Relaxed structures: Rb2S

The crystal structure of Rb2S was changed from Fm-3m to P63/mmc or Pnma. The composition was held, and the atoms and the lattice relaxed within each structure's symmetry.

Rb2S (Fm-3m), relaxed in PBE (CP2K):
{"group": "Fm-3m", "cell": {"a": 7.888}, "sites": [["Rb", "8c", 0.25, 0.25, 0.25], ["S", "4a", 0, 0, 0]]}

Rb2S (P63/mmc), unstable to distortion according to a learned potential, relaxed in PBEsol (VASP):
{"group": "P6_3/mmc", "cell": {"a": 5.471, "c": 7.342}, "sites": [["Rb", "2a", 0, 0, 0], ["Rb", "2d", "1/3", "2/3", 0.75], ["S", "2c", "1/3", "2/3", 0.25]]}

Rb2S (Pnma), relaxed in PBEsol (VASP):
{"group": "Pnma", "cell": {"a": 8.216, "b": 5.047, "c": 9.867}, "sites": [["Rb", "4c", 0.0224, 0.25, 0.8297], ["Rb", "4c", 0.146, 0.25, 0.425], ["S", "4c", 0.2483, 0.25, 0.1105]]}

Rb2S (Pnma), relaxed in LDA (GPAW):
{"group": "Pnma", "cell": {"a": 7.963, "b": 4.926, "c": 9.693}, "sites": [["Rb", "4c", 0.0269, 0.25, 0.8256], ["Rb", "4c", 0.1482, 0.25, 0.4264], ["S", "4c", 0.2469, 0.25, 0.1126]]}

Rb2S (Pnma), relaxed in PBE (CP2K):
{"group": "Pnma", "cell": {"a": 8.502, "b": 5.21, "c": 10.118}, "sites": [["Rb", "4c", 0.0174, 0.25, 0.8334], ["Rb", "4c", 0.1442, 0.25, 0.4224], ["S", "4c", 0.2488, 0.25, 0.107]]}
